Relaxed structures: SnGe2Te3

The amount of Sb in SnGe2Te3 was varied, by putting it in place of one Te atom (site 3 of 3) in cells of 24 and 12 atoms. In each cell the atoms and the lattice relaxed.

SnGe2Te3 (P3m1), relaxed in r2SCAN+rVV10+SOC (our DFT code):
{"group": "P3m1", "cell": {"a": 4.258, "c": 11.091}, "sites": [["Ge", "1a", 0, 0, 0.9873], ["Ge", "1c", "2/3", "1/3", 0.6693], ["Sn", "1b", "1/3", "2/3", 0.328], ["Te", "1a", 0, 0, 0.5416], ["Te", "1b", "1/3", "2/3", 0.8596], ["Te", "1c", "2/3", "1/3", 0.1772]]}

Sb substituting for Te (site 3 of 3) in SnGe2Te3 (P3m1), 8.33% Sb, relaxed in r2SCAN+rVV10 (our DFT code):
{"group": "P3m1", "cell": {"a": 8.406, "c": 11.252}, "sites": [["Ge", "1b", "1/3", "2/3", 0.986], ["Ge", "1c", "2/3", "1/3", 0.6696], ["Ge", "3d", 0.1643, 0.3286, 0.6723], ["Ge", "3d", 0.3228, 0.1614, 0.9818], ["Sb", "1a", 0, 0, 0.8514], ["Sn", "1a", 0, 0, 0.3282], ["Sn", "3d", 0.5001, 0.0002, 0.3303], ["Te", "1b", "1/3", "2/3", 0.5429], ["Te", "1c", "2/3", "1/3", 0.182], ["Te", "3d", 0.1668, 0.3335, 0.179], ["Te", "3d", 0.3331, 0.1666, 0.5416], ["Te", "3d", 0.5002, 0.0005, 0.859]]}

Sb substituting for Te (site 3 of 3) in SnGe2Te3 (P3m1), 8.33% Sb, relaxed in rVV10 (our DFT code):
{"group": "P3m1", "cell": {"a": 8.629, "c": 11.471}, "sites": [["Ge", "1b", "1/3", "2/3", 0.9866], ["Ge", "1c", "2/3", "1/3", 0.6681], ["Ge", "3d", 0.1647, 0.3294, 0.6704], ["Ge", "3d", 0.3234, 0.1617, 0.982], ["Sb", "1a", 0, 0, 0.8531], ["Sn", "1a", 0, 0, 0.328], ["Sn", "3d", 0.5005, 0.001, 0.33], ["Te", "1b", "1/3", "2/3", 0.5412], ["Te", "1c", "2/3", "1/3", 0.1827], ["Te", "3d", 0.1668, 0.3337, 0.1809], ["Te", "3d", 0.3337, 0.1668, 0.5406], ["Te", "3d", 0.5002, 0.0004, 0.8602]]}

Sb substituting for Te (site 3 of 3) in SnGe2Te3 (P3m1), 8.33% Sb, relaxed in LDA (GPAW):
{"group": "P3m1", "cell": {"a": 8.37, "c": 10.561}, "sites": [["Ge", "1b", "1/3", "2/3", 0.993], ["Ge", "1c", "2/3", "1/3", 0.6749], ["Ge", "3d", 0.1644, 0.3288, 0.6774], ["Ge", "3d", 0.3228, 0.1614, 0.9888], ["Sb", "1a", 0, 0, 0.8491], ["Sn", "1a", 0, 0, 0.3334], ["Sn", "3d", 0.5009, 0.0017, 0.3349], ["Te", "1b", "1/3", "2/3", 0.5366], ["Te", "1c", "2/3", "1/3", 0.1736], ["Te", "3d", 0.1666, 0.3332, 0.1718], ["Te", "3d", 0.3336, 0.1668, 0.536], ["Te", "3d", 0.5002, 0.0004, 0.8551]]}

Sb substituting for Te (site 3 of 3) in SnGe2Te3 (P3m1), 16.7% Sb, relaxed in r2SCAN+rVV10 (our DFT code):
12
Lattice="2.1013 -3.6395 0 -4.2026 0 0 0 0 -22.0518" pbc="T T T"
Ge 0 0 -22.011
Te -2.101 -1.213 -20.539
Ge 0 -2.426 -18.431
Te 0 0 -16.987
Sn -2.101 -1.213 -14.609
Te 0 -2.426 -12.951
Ge 0 0 -10.661
Sb -2.101 -1.213 -9.36
Ge 0 -2.426 -7.49
Te 0 0 -5.912
Sn -2.101 -1.213 -3.76
Te 0 -2.426 -2.014

Sb substituting for Te (site 3 of 3) in SnGe2Te3 (P3m1), 16.7% Sb, relaxed in rVV10 (our DFT code):
12
Lattice="2.154 -3.7309 0 -4.308 0 0 0 0 -22.8546" pbc="T T T"
Ge 0 0 -22.762
Te -2.154 -1.244 -21.295
Ge 0 -2.487 -19.071
Te 0 0 -17.62
Sn -2.154 -1.244 -15.144
Te 0 -2.487 -13.453
Ge 0 0 -11.063
Sb -2.154 -1.244 -9.783
Ge 0 -2.487 -7.698
Te 0 0 -6.148
Sn -2.154 -1.244 -3.843
Te 0 -2.487 -2.113

Sb substituting for Te (site 3 of 3) in SnGe2Te3 (P3m1), 16.7% Sb, relaxed in LDA (GPAW):
12
Lattice="2.0777 -3.5987 0 -4.1554 0 0 0 0 -21.1833" pbc="T T T"
Ge 0 0 -21.166
Te -2.078 -1.2 -19.658
Ge 0 -2.399 -17.74
Te 0 0 -16.269
Sn -2.078 -1.2 -14.076
Te 0 -2.399 -12.392
Ge 0 0 -10.34
Sb -2.078 -1.2 -8.991
Ge 0 -2.399 -7.271
Te 0 0 -5.647
Sn -2.078 -1.2 -3.634
Te 0 -2.399 -1.843

Sb substituting for Te (site 3 of 3) in SnGe2Te3 (P3m1), 16.7% Sb, relaxed in r2SCAN+rVV10+SOC (our DFT code):
12
Lattice="2.1019 -3.6406 0 -4.2038 0 0 0 0 -22.0735" pbc="T T T"
Ge 0 0 -22.032
Te -2.102 -1.214 -20.562
Ge 0 -2.427 -18.45
Te 0 0 -17.007
Sn -2.102 -1.214 -14.621
Te 0 -2.427 -12.962
Ge 0 0 -10.671
Sb -2.102 -1.214 -9.367
Ge 0 -2.427 -7.497
Te 0 0 -5.92
Sn -2.102 -1.214 -3.763
Te 0 -2.427 -2.017
